Relaxed structures: RbLiZnO2

In RbLiZnO2, one Zn atom in 6 was replaced by Mg, In or Au. All runs used one cell of 30 atoms, in which the atoms and the lattice relaxed.

RbLiZnO2 (C2/m), relaxed in SG4 (VASP):
{"group": "C2/m", "cell": {"a": 10.863, "b": 3.385, "c": 8.386, "beta": 117.86}, "sites": [["Li", "4i", 0.1593, 0.5, 0.4491], ["O", "4i", 0.0292, 0.5, 0.7916], ["O", "4i", 0.1594, 0, 0.5573], ["Rb", "4i", 0.1671, 0, 0.1328], ["Zn", "4i", 0.0382, 0, 0.6743]]}

Mg substituting for Zn in RbLiZnO2 (C2/m), 1 in 6, relaxed in r2SCAN (our DFT code):
30
Lattice="5.4268 -5.0714 0.0113 5.4268 5.0714 0.0113 -3.9285 0 7.4449" pbc="T T T"
Rb 6.727 -1.693 1.004
Rb 1.287 0 1.003
Rb 6.727 1.693 1.004
O 4.283 -3.379 1.572
O 4.296 0 1.58
O 4.283 3.379 1.572
Zn 3.739 -1.687 2.445
Zn 9.173 0 2.436
Zn 3.739 1.687 2.445
O 1.965 -1.688 3.308
O 1.965 1.688 3.308
Li 5.4 -3.39 3.366
Li 5.411 0 3.368
O 7.416 0 3.361
Li 5.4 3.39 3.366
Li 1.5 -3.361 4.097
O -0.479 0 4.139
Li 1.515 0 4.102
Li 1.5 3.361 4.097
O 4.957 -1.692 4.152
O 4.957 1.692 4.152
Zn 3.183 -1.701 5.035
Mg -2.254 0 4.974
Zn 3.183 1.701 5.035
O 2.647 -3.391 5.88
O 2.641 0 5.886
O 2.647 3.391 5.88
Rb 0.231 -1.701 6.48
Rb 5.606 0 6.487
Rb 0.231 1.701 6.48

Mg substituting for Zn in RbLiZnO2 (C2/m), 1 in 6, relaxed in PBEsol (our DFT code):
30
Lattice="5.419 -5.061 0.0053 5.419 5.061 0.0053 -3.9311 0 7.3919" pbc="T T T"
Rb 6.714 -1.689 0.99
Rb 1.277 0 1.001
Rb 6.714 1.689 0.99
O 4.272 -3.372 1.534
O 4.288 0 1.543
O 4.272 3.372 1.534
Zn 3.725 -1.684 2.411
Zn 9.15 0 2.398
Zn 3.725 1.684 2.411
Li 5.381 -3.384 3.327
O 1.955 -1.685 3.269
Li 5.393 0 3.329
O 7.398 0 3.322
O 1.955 1.685 3.269
Li 5.381 3.384 3.327
Li 1.498 -3.352 4.07
O 4.949 -1.69 4.123
O -0.473 0 4.115
Li 1.517 0 4.074
O 4.949 1.69 4.123
Li 1.498 3.352 4.07
Zn 3.179 -1.697 5.002
Mg -2.248 0 4.952
Zn 3.179 1.697 5.002
O 2.633 -3.378 5.853
O 2.634 0 5.856
O 2.633 3.378 5.853
Rb 0.231 -1.699 6.43
Rb 5.592 0 6.428
Rb 0.231 1.699 6.43

Mg substituting for Zn in RbLiZnO2 (C2/m), 1 in 6, relaxed in r2SCAN+D4 (our DFT code):
30
Lattice="5.4115 -5.0577 0.0106 5.4115 5.0577 0.0106 -3.9184 0 7.4171" pbc="T T T"
Rb 6.71 -1.688 0.994
Rb 1.285 0 0.994
Rb 6.71 1.688 0.994
O 4.273 -3.369 1.559
O 4.287 0 1.567
O 4.273 3.369 1.559
Zn 3.728 -1.682 2.432
Zn 9.147 0 2.423
Zn 3.728 1.682 2.432
O 1.958 -1.683 3.294
O 7.393 0 3.346
O 1.958 1.683 3.294
Li 5.387 -3.381 3.35
Li 5.398 0 3.352
Li 5.387 3.381 3.35
Li 1.493 -3.352 4.084
O 4.944 -1.688 4.137
O -0.477 0 4.126
Li 1.508 0 4.089
O 4.944 1.688 4.137
Li 1.493 3.352 4.084
Zn 3.173 -1.696 5.018
Mg -2.249 0 4.958
Zn 3.173 1.696 5.018
O 2.637 -3.382 5.863
O 2.63 0 5.869
O 2.637 3.382 5.863
Rb 0.227 -1.696 6.461
Rb 5.588 0 6.466
Rb 0.227 1.696 6.461

Mg substituting for Zn in RbLiZnO2 (C2/m), 1 in 6, relaxed in HSE06 (our DFT code):
30
Lattice="5.4398 -5.0849 0.0072 5.4398 5.0849 0.0072 -3.9436 0 7.4902" pbc="T T T"
Rb 6.735 -1.697 1.018
Rb 1.285 0 1.018
Rb 6.735 1.697 1.018
O 4.282 -3.388 1.584
O 4.296 0 1.593
O 4.282 3.388 1.584
Zn 3.749 -1.692 2.461
Zn 9.195 0 2.451
Zn 3.749 1.692 2.461
O 1.969 -1.693 3.33
O 1.969 1.693 3.33
Li 5.412 -3.398 3.392
Li 5.422 0 3.394
O 7.433 0 3.38
Li 5.412 3.398 3.392
Li 1.502 -3.372 4.11
Li 1.514 0 4.113
Li 1.502 3.372 4.11
O 4.964 -1.697 4.167
O -0.486 0 4.161
O 4.964 1.697 4.167
Mg -2.264 0 5.002
Zn 3.184 -1.705 5.055
Zn 3.184 1.705 5.055
O 2.658 -3.401 5.902
O 2.651 0 5.911
O 2.658 3.401 5.902
Rb 0.23 -1.704 6.501
Rb 5.625 0 6.504
Rb 0.23 1.704 6.501

In substituting for Zn in RbLiZnO2 (C2/m), 1 in 6, relaxed in r2SCAN (our DFT code):
30
Lattice="5.4929 -5.1521 0.0242 5.4929 5.1521 0.0242 -3.9589 0 7.5556" pbc="T T T"
Rb 6.838 -1.72 1.062
Rb 1.248 0 1.142
Rb 6.838 1.72 1.062
O 4.311 -3.431 1.623
O 4.311 3.431 1.623
O 4.417 0 1.679
Zn 3.801 -1.708 2.476
Zn 9.285 0 2.489
Zn 3.801 1.708 2.476
O 2.012 -1.712 3.326
O 2.012 1.712 3.326
Li 5.479 -3.417 3.403
Li 5.479 3.417 3.403
Li 5.469 0 3.452
O 7.543 0 3.485
O -0.395 0 4.055
Li 1.567 0 4.13
Li 1.52 -3.386 4.165
O 5.021 -1.729 4.206
O 5.021 1.729 4.206
Li 1.52 3.386 4.165
Zn 3.241 -1.677 5.062
Zn 3.241 1.677 5.062
In -2.175 0 5.266
O 2.696 0 5.932
O 2.505 -3.265 5.957
O 2.505 3.265 5.957
Rb 0.329 -1.742 6.633
Rb 5.634 0 6.607
Rb 0.329 1.742 6.633

In substituting for Zn in RbLiZnO2 (C2/m), 1 in 6, relaxed in PBEsol (our DFT code):
30
Lattice="5.484 -5.1425 0.017 5.484 5.1425 0.017 -3.9621 0 7.5058" pbc="T T T"
Rb 6.828 -1.716 1.051
Rb 1.248 0 1.129
Rb 6.828 1.716 1.051
O 4.303 -3.424 1.587
O 4.396 0 1.638
O 4.303 3.424 1.587
Zn 3.783 -1.704 2.444
Zn 9.264 0 2.442
Zn 3.783 1.704 2.444
O 1.998 -1.71 3.293
O 1.998 1.71 3.293
Li 5.455 -3.411 3.366
Li 5.443 0 3.412
O 7.514 0 3.426
Li 5.455 3.411 3.366
O -0.395 0 4.046
Li 1.515 -3.378 4.135
Li 1.571 0 4.109
Li 1.515 3.378 4.135
O 5.013 -1.725 4.179
O 5.013 1.725 4.179
Zn 3.238 -1.675 5.033
Zn 3.238 1.675 5.033
In -2.187 0 5.217
O 2.512 -3.266 5.941
O 2.685 0 5.904
O 2.512 3.266 5.941
Rb 0.323 -1.738 6.583
Rb 5.614 0 6.55
Rb 0.323 1.738 6.583

In substituting for Zn in RbLiZnO2 (C2/m), 1 in 6, relaxed in SG4 (VASP):
30
Lattice="5.5008 -5.1616 0.0226 5.5008 5.1616 0.0226 -3.9666 0 7.5316" pbc="T T T"
Rb 6.843 -1.723 1.067
Rb 1.266 0 1.134
Rb 6.843 1.723 1.067
O 4.325 -3.437 1.603
O 4.325 3.437 1.603
O 4.415 0 1.651
Zn 3.799 -1.711 2.465
Zn 9.3 0 2.466
Zn 3.799 1.711 2.465
O 2.003 -1.716 3.312
O 2.003 1.716 3.312
Li 5.472 -3.425 3.385
Li 5.46 0 3.434
O 7.537 0 3.446
Li 5.472 3.425 3.385
O -0.392 0 4.068
Li 1.583 0 4.128
Li 1.526 -3.39 4.151
O 5.038 -1.731 4.2
O 5.038 1.731 4.2
Li 1.526 3.39 4.151
Zn 3.252 -1.683 5.051
Zn 3.252 1.683 5.051
In -2.196 0 5.224
O 2.694 0 5.926
O 2.527 -3.283 5.963
O 2.527 3.283 5.963
Rb 0.327 -1.742 6.599
Rb 5.633 0 6.585
Rb 0.327 1.742 6.599

In substituting for Zn in RbLiZnO2 (C2/m), 1 in 6, relaxed in r2SCAN+D4 (our DFT code):
30
Lattice="5.479 -5.1369 0.0205 5.479 5.1369 0.0205 -3.9538 0 7.5228" pbc="T T T"
Rb 6.829 -1.714 1.044
Rb 6.829 1.714 1.044
Rb 1.244 0 1.133
O 4.299 -3.421 1.604
O 4.299 3.421 1.604
O 4.403 0 1.659
Zn 3.789 -1.703 2.458
Zn 9.259 0 2.469
Zn 3.789 1.703 2.458
O 2.003 -1.708 3.308
O 2.003 1.708 3.308
Li 5.466 -3.406 3.379
Li 5.456 0 3.429
Li 5.466 3.406 3.379
O 7.518 0 3.462
O -0.394 0 4.034
Li 1.51 -3.377 4.146
Li 1.559 0 4.114
Li 1.51 3.377 4.146
O 5.007 -1.724 4.186
O 5.007 1.724 4.186
Zn 3.229 -1.673 5.041
Zn 3.229 1.673 5.041
In -2.171 0 5.248
O 2.495 -3.256 5.939
O 2.684 0 5.911
O 2.495 3.256 5.939
Rb 0.318 -1.738 6.607
Rb 5.618 0 6.576
Rb 0.318 1.738 6.607

In substituting for Zn in RbLiZnO2 (C2/m), 1 in 6, relaxed in HSE06 (our DFT code):
30
Lattice="5.5016 -5.1655 0.0306 5.5016 5.1655 0.0306 -3.9566 0 7.6335" pbc="T T T"
Rb 6.849 -1.73 1.115
Rb 6.849 1.73 1.115
Rb 1.246 0 1.173
O 4.315 -3.441 1.659
O 4.437 0 1.723
O 4.315 3.441 1.659
Zn 3.817 -1.712 2.515
Zn 9.308 0 2.535
Zn 3.817 1.712 2.515
O 2.019 -1.715 3.367
O 2.019 1.715 3.367
Li 5.491 -3.428 3.465
Li 5.479 0 3.505
O 7.565 0 3.541
Li 5.491 3.428 3.465
O -0.407 0 4.108
Li 1.523 -3.397 4.202
O 5.029 -1.734 4.248
Li 1.569 0 4.163
O 5.029 1.734 4.248
Li 1.523 3.397 4.202
Zn 3.243 -1.682 5.107
Zn 3.243 1.682 5.107
In -2.182 0 5.306
O 2.522 -3.29 5.993
O 2.707 0 5.975
O 2.522 3.29 5.993
Rb 0.358 -1.745 6.694
Rb 5.642 0 6.664
Rb 0.358 1.745 6.694

Au substituting for Zn in RbLiZnO2 (C2/m), 1 in 6, spin-polarized, relaxed in r2SCAN (our DFT code):
30
Lattice="5.4422 -5.167 0.0296 5.4422 5.167 0.0296 -3.9139 0 7.5355" pbc="T T T"
Rb 6.747 -1.734 1.024
Rb 6.747 1.734 1.024
Rb 1.231 0 1.222
O 4.251 0 1.602
O 4.309 -3.456 1.68
O 4.309 3.456 1.68
Zn 3.766 -1.721 2.439
Zn 3.766 1.721 2.439
Zn 9.137 0 2.632
O 7.304 0 3.148
Li 5.411 -3.403 3.441
O 1.99 -1.707 3.357
Li 5.431 0 3.369
O 1.99 1.707 3.357
Li 5.411 3.403 3.441
Li 1.602 -3.5 4.068
Li 1.602 3.5 4.068
O 5.02 -1.694 4.18
O -0.451 0 4.177
Li 1.544 0 4.173
O 5.02 1.694 4.18
Zn 3.264 -1.616 5.004
Zn 3.264 1.616 5.004
Au -2.306 0 5.598
O 2.649 0 5.92
O 2.74 -3.208 5.974
O 2.74 3.208 5.974
Rb 0.281 -1.742 6.524
Rb 0.281 1.742 6.524
Rb 5.513 0 6.701

Au substituting for Zn in RbLiZnO2 (C2/m), 1 in 6, spin-polarized, relaxed in PBEsol (our DFT code):
30
Lattice="5.4307 -5.155 0.0215 5.4307 5.155 0.0215 -3.9166 0 7.4832" pbc="T T T"
Rb 6.726 -1.73 1.01
Rb 6.726 1.73 1.01
Rb 1.222 0 1.215
O 4.294 -3.448 1.64
O 4.243 0 1.568
O 4.294 3.448 1.64
Zn 3.751 -1.718 2.402
Zn 3.751 1.718 2.402
Zn 9.119 0 2.604
O 7.284 0 3.11
O 1.979 -1.705 3.317
Li 5.408 0 3.337
O 1.979 1.705 3.317
Li 5.388 -3.398 3.402
Li 5.388 3.398 3.402
Li 1.604 -3.49 4.049
Li 1.604 3.49 4.049
O -0.448 0 4.145
Li 1.538 0 4.139
O 5.011 -1.692 4.151
O 5.011 1.692 4.151
Zn 3.257 -1.611 4.968
Zn 3.257 1.611 4.968
Au -2.323 0 5.565
O 2.721 -3.201 5.933
O 2.639 0 5.888
O 2.721 3.201 5.933
Rb 0.267 -1.732 6.461
Rb 0.267 1.732 6.461
Rb 5.492 0 6.651

Au substituting for Zn in RbLiZnO2 (C2/m), 1 in 6, spin-polarized, relaxed in r2SCAN+D4 (our DFT code):
30
Lattice="5.4268 -5.1543 0.0273 5.4268 5.1543 0.0273 -3.9057 0 7.5024" pbc="T T T"
Rb 6.73 -1.728 1.013
Rb 6.73 1.728 1.013
Rb 1.226 0 1.21
O 4.24 0 1.587
O 4.296 -3.449 1.663
O 4.296 3.449 1.663
Zn 3.755 -1.718 2.422
Zn 3.755 1.718 2.422
Zn 9.111 0 2.619
O 7.283 0 3.137
O 1.982 -1.703 3.337
O 1.982 1.703 3.337
Li 5.398 -3.395 3.419
Li 5.416 0 3.353
Li 5.398 3.395 3.419
Li 1.594 -3.488 4.055
Li 1.594 3.488 4.055
O 5.007 -1.691 4.16
O -0.445 0 4.156
Li 1.537 0 4.155
O 5.007 1.691 4.16
Zn 3.253 -1.61 4.982
Zn 3.253 1.61 4.982
Au -2.305 0 5.572
O 2.721 -3.197 5.948
O 2.638 0 5.899
O 2.721 3.197 5.948
Rb 0.273 -1.738 6.497
Rb 0.273 1.738 6.497
Rb 5.497 0 6.676

Au substituting for Zn in RbLiZnO2 (C2/m), 1 in 6, spin-polarized, relaxed in HSE06 (our DFT code):
30
Lattice="5.4585 -5.1775 0.0332 5.4585 5.1775 0.0332 -3.9209 0 7.5901" pbc="T T T"
Rb 6.764 -1.741 1.053
Rb 6.764 1.741 1.053
Rb 1.232 0 1.245
O 4.25 0 1.622
O 4.322 -3.467 1.716
O 4.322 3.467 1.716
Zn 3.781 -1.723 2.47
Zn 3.781 1.723 2.47
Zn 9.155 0 2.654
O 7.318 0 3.169
O 1.995 -1.711 3.392
Li 5.45 0 3.401
O 1.995 1.711 3.392
Li 5.422 -3.409 3.481
Li 5.422 3.409 3.481
Li 7.055 -1.665 4.103
Li 7.055 1.665 4.103
O 5.032 -1.695 4.205
O -0.473 0 4.236
Li 1.558 0 4.204
O 5.032 1.695 4.205
Zn 3.269 -1.631 5.038
Zn 3.269 1.631 5.038
Au -2.288 0 5.635
O 2.67 0 5.95
O 2.779 -3.231 6.02
O 2.779 3.231 6.02
Rb 0.307 -1.75 6.56
Rb 0.307 1.75 6.56
Rb 5.531 0 6.721
